Relaxed structures: Li3Sc3Pd2PtSi3

In Li3Sc3Pd2PtSi3, every Sc atom was replaced by Y, La or Er. Each began in the structure of Li3Sc3Pd2PtSi3, and the atoms and the lattice relaxed within its symmetry.

Li3Sc3Pd2PtSi3 (Imm2), relaxed in r2SCAN (VASP):
{"group": "Imm2", "cell": {"a": 4.369, "b": 13.11, "c": 6.184}, "sites": [["Li", "2a", 0, 0, 0.9967], ["Li", "4d", 0, 0.3355, 0.0015], ["Pd", "4d", 0, 0.3338, 0.4988], ["Pt", "2a", 0, 0, 0.5028], ["Sc", "2b", 0, 0.5, 0.7472], ["Sc", "4d", 0, 0.1683, 0.7514], ["Si", "2b", 0, 0.5, 0.2484], ["Si", "4d", 0, 0.1659, 0.2507]]}

Li3Sc3Pd2PtSi3 (Imm2), relaxed in PBEsol (VASP):
{"group": "Imm2", "cell": {"a": 4.341, "b": 13.026, "c": 6.141}, "sites": [["Li", "2a", 0, 0, 0.0023], ["Li", "4d", 0, 0.335, 0.9991], ["Pd", "4d", 0, 0.3337, 0.501], ["Pt", "2a", 0, 0, 0.4977], ["Sc", "2b", 0, 0.5, 0.2526], ["Sc", "4d", 0, 0.1681, 0.2487], ["Si", "2b", 0, 0.5, 0.7511], ["Si", "4d", 0, 0.1662, 0.7495]]}

Li3Sc3Pd2PtSi3 (Imm2), relaxed in GAM (VASP):
{"group": "Imm2", "cell": {"a": 4.339, "b": 13.023, "c": 6.141}, "sites": [["Li", "2a", 0, 0, 0.003], ["Li", "4d", 0, 0.3349, 0.9988], ["Pd", "4d", 0, 0.3338, 0.5012], ["Pt", "2a", 0, 0, 0.4969], ["Sc", "2b", 0, 0.5, 0.2532], ["Sc", "4d", 0, 0.1685, 0.2484], ["Si", "2b", 0, 0.5, 0.7518], ["Si", "4d", 0, 0.1658, 0.7491]]}

Li3Y3Pd2PtSi3 (Imm2), relaxed in PBEsol (VASP):
{"group": "Imm2", "cell": {"a": 4.508, "b": 13.539, "c": 6.38}, "sites": [["Li", "2a", 0, 0, 0.0046], ["Li", "4d", 0, 0.3361, 0.9984], ["Pd", "4d", 0, 0.3341, 0.5015], ["Pt", "2a", 0, 0, 0.4957], ["Si", "2b", 0, 0.5, 0.7526], ["Si", "4d", 0, 0.1655, 0.7487], ["Y", "2b", 0, 0.5, 0.2532], ["Y", "4d", 0, 0.1688, 0.2483]]}

Li3Y3Pd2PtSi3 (Imm2), relaxed in GAM (VASP):
{"group": "Imm2", "cell": {"a": 4.514, "b": 13.55, "c": 6.387}, "sites": [["Li", "2a", 0, 0, 0.0051], ["Li", "4d", 0, 0.3359, 0.9979], ["Pd", "4d", 0, 0.3343, 0.5021], ["Pt", "2a", 0, 0, 0.495], ["Si", "2b", 0, 0.5, 0.7535], ["Si", "4d", 0, 0.1652, 0.7482], ["Y", "2b", 0, 0.5, 0.2534], ["Y", "4d", 0, 0.1692, 0.2483]]}

Li3La3Pd2PtSi3 (Imm2), unstable to distortion according to a learned potential, relaxed in PBEsol (VASP):
{"group": "Imm2", "cell": {"a": 4.574, "b": 14.448, "c": 6.638}, "sites": [["La", "2b", 0, 0.5, 0.2517], ["La", "4d", 0, 0.1691, 0.2467], ["Li", "2a", 0, 0, 0.022], ["Li", "4d", 0, 0.3373, 0.0128], ["Pd", "4d", 0, 0.3351, 0.4834], ["Pt", "2a", 0, 0, 0.4722], ["Si", "2b", 0, 0.5, 0.7606], ["Si", "4d", 0, 0.1655, 0.7539]]}

Li3La3Pd2PtSi3 (Imm2), held on the lattice of Li3Sc3Pd2PtSi3, relaxed in r2SCAN (VASP):
{"group": "Imm2", "cell": {"a": 4.369, "b": 13.109, "c": 6.185}, "sites": [["La", "2b", 0, 0.5, 0.7426], ["La", "4d", 0, 0.1699, 0.754], ["Li", "2a", 0, 0, 0.9948], ["Li", "4d", 0, 0.3371, 0.0015], ["Pd", "4d", 0, 0.3336, 0.4975], ["Pt", "2a", 0, 0, 0.5056], ["Si", "2b", 0, 0.5, 0.2439], ["Si", "4d", 0, 0.1645, 0.2536]]}

Li3La3Pd2PtSi3 (Imm2), held on the lattice of Li3Sc3Pd2PtSi3, relaxed in PBEsol (VASP):
{"group": "Imm2", "cell": {"a": 4.341, "b": 13.026, "c": 6.141}, "sites": [["La", "2b", 0, 0.5, 0.2572], ["La", "4d", 0, 0.1699, 0.2462], ["Li", "2a", 0, 0, 0.0065], ["Li", "4d", 0, 0.3362, 0.9972], ["Pd", "4d", 0, 0.3335, 0.5025], ["Pt", "2a", 0, 0, 0.4949], ["Si", "2b", 0, 0.5, 0.7556], ["Si", "4d", 0, 0.1647, 0.7469]]}
